Relaxed structures: LuAlO3

The amount of Cd in LuAlO3 was varied, by putting it in place of one Al atom in cells of 40 and 20 atoms. In each cell the atoms and the lattice relaxed.

Cd substituting for Al in LuAlO3 (R3c), 12.5% Cd, spin-polarized, relaxed in r2SCAN (VASP):
{"group": "R3", "cell": {"a": 10.581, "c": 13.135}, "sites": [["Al", "3a", 0, 0, 0.1458], ["Al", "9b", 0.0011, 0.501, 0.1485], ["Al", "9b", 0.1658, 0.3338, 0.9812], ["Cd", "3a", 0, 0, 0.6419], ["Lu", "3a", 0, 0, 0.3724], ["Lu", "3a", 0, 0, 0.8751], ["Lu", "9b", 0.0086, 0.5049, 0.876], ["Lu", "9b", 0.1669, 0.8258, 0.7109], ["O", "9b", 0.0029, 0.7978, 0.9051], ["O", "9b", 0.0384, 0.3641, 0.5814], ["O", "9b", 0.0405, 0.8427, 0.5744], ["O", "9b", 0.0432, 0.6682, 0.0688], ["O", "9b", 0.0474, 0.1712, 0.0732], ["O", "9b", 0.1362, 0.4612, 0.0794], ["O", "9b", 0.1631, 0.1172, 0.2373], ["O", "9b", 0.1719, 0.0279, 0.7522]]}

Cd substituting for Al in LuAlO3 (R3c), 12.5% Cd, spin-polarized, relaxed in PBEsol (VASP):
{"group": "R3", "cell": {"a": 10.567, "c": 13.154}, "sites": [["Al", "3a", 0, 0, 0.1455], ["Al", "9b", 0.0009, 0.501, 0.1485], ["Al", "9b", 0.1657, 0.3337, 0.9812], ["Cd", "3a", 0, 0, 0.641], ["Lu", "3a", 0, 0, 0.3713], ["Lu", "3a", 0, 0, 0.874], ["Lu", "9b", 0.0086, 0.5047, 0.8749], ["Lu", "9b", 0.1666, 0.8262, 0.7102], ["O", "9b", 0.0021, 0.7987, 0.9057], ["O", "9b", 0.0376, 0.3627, 0.5813], ["O", "9b", 0.0394, 0.841, 0.5751], ["O", "9b", 0.0425, 0.6694, 0.0697], ["O", "9b", 0.0459, 0.1717, 0.0734], ["O", "9b", 0.1374, 0.4623, 0.0794], ["O", "9b", 0.1628, 0.1185, 0.2376], ["O", "9b", 0.1708, 0.0266, 0.7523]]}

Cd substituting for Al in LuAlO3 (R3c), 25% Cd, spin-polarized, relaxed in r2SCAN (VASP):
20
Lattice="2.6625 -4.6115 0 -2.6625 -4.6115 0 0 3.0743 -9.137" pbc="T T T"
Al 0 0 -8.837
O 1.029 -4.241 -7.972
O -1.525 -3.382 -7.972
O 0.496 -1.6 -7.972
Lu 0 -6.149 -7.463
Al 0 -3.074 -6.72
O -0.64 -4.586 -5.843
O 1.629 -2.872 -5.843
O -0.99 -1.764 -5.843
Lu 0 0 -5.014
Cd 0 -6.149 -4.314
O 1.201 -4.733 -3.202
O -2.037 -3.285 -3.202
O 0.836 -1.205 -3.202
Lu 0 -3.074 -2.62
Al 0 0 -1.947
O -1.062 -4.252 -0.958
O 1.551 -3.405 -0.958
O -0.489 -1.566 -0.958
Lu 0 -6.149 -0.53

Cd substituting for Al in LuAlO3 (R3c), 25% Cd, spin-polarized, relaxed in PBEsol (VASP):
20
Lattice="2.6586 -4.6048 0 -2.6586 -4.6048 0 0 3.0699 -9.1352" pbc="T T T"
Al 0 0 -8.834
O 1.018 -4.243 -7.971
O -1.525 -3.365 -7.971
O 0.506 -1.601 -7.971
Lu 0 -6.14 -7.447
Al 0 -3.07 -6.712
O -0.648 -4.588 -5.842
O 1.639 -2.872 -5.842
O -0.991 -1.75 -5.842
Lu 0 0 -5.015
Cd 0 -6.14 -4.304
O 1.198 -4.711 -3.212
O -2.021 -3.287 -3.212
O 0.822 -1.211 -3.212
Lu 0 -3.07 -2.616
Al 0 0 -1.949
O -1.051 -4.254 -0.961
O 1.551 -3.388 -0.961
O -0.5 -1.567 -0.961
Lu 0 -6.14 -0.519
